Relaxed structures: TiCo2Al

In TiCo2Al, every Co atom was replaced by Ni or Ir. Each began in the structure of TiCo2Al, and the atoms and the lattice relaxed within its symmetry.

TiNi2Al (Fm-3m), relaxed in SOGGA (VASP):
{"group": "Fm-3m", "cell": {"a": 5.816}, "sites": [["Al", "4b", 0, 0, 0.5], ["Ni", "8c", 0.25, 0.25, 0.25], ["Ti", "4a", 0, 0, 0]]}

TiNi2Al (Fm-3m), relaxed in rVV10 (our DFT code):
{"group": "Fm-3m", "cell": {"a": 5.914}, "sites": [["Al", "4b", 0, 0, 0.5], ["Ni", "8c", 0.25, 0.25, 0.25], ["Ti", "4a", 0, 0, 0]]}

TiIr2Al (Fm-3m), unstable to distortion according to a learned potential, relaxed in SOGGA (VASP):
{"group": "Fm-3m", "cell": {"a": 6.074}, "sites": [["Al", "4b", 0, 0, 0.5], ["Ir", "8c", 0.25, 0.25, 0.25], ["Ti", "4a", 0, 0, 0]]}

TiIr2Al (Fm-3m), held on the lattice of TiCo2Al, relaxed in PBEsol (VASP):
{"group": "Fm-3m", "cell": {"a": 5.758}, "sites": [["Al", "4b", 0, 0, 0.5], ["Ir", "8c", 0.25, 0.25, 0.25], ["Ti", "4a", 0, 0, 0]]}

TiIr2Al (Fm-3m), held on the lattice of TiCo2Al, relaxed in SOGGA (VASP):
{"group": "Fm-3m", "cell": {"a": 5.749}, "sites": [["Al", "4b", 0, 0, 0.5], ["Ir", "8c", 0.25, 0.25, 0.25], ["Ti", "4a", 0, 0, 0]]}

TiIr2Al (Fm-3m), held on the lattice of TiCo2Al, relaxed in rVV10 (our DFT code):
{"group": "Fm-3m", "cell": {"a": 5.849}, "sites": [["Al", "4b", 0, 0, 0.5], ["Ir", "8c", 0.25, 0.25, 0.25], ["Ti", "4a", 0, 0, 0]]}

TiIr2Al (Fm-3m), held on the lattice of TiCo2Al, relaxed in r2SCAN (our DFT code):
{"group": "Fm-3m", "cell": {"a": 5.799}, "sites": [["Al", "4b", 0, 0, 0.5], ["Ir", "8c", 0.25, 0.25, 0.25], ["Ti", "4a", 0, 0, 0]]}
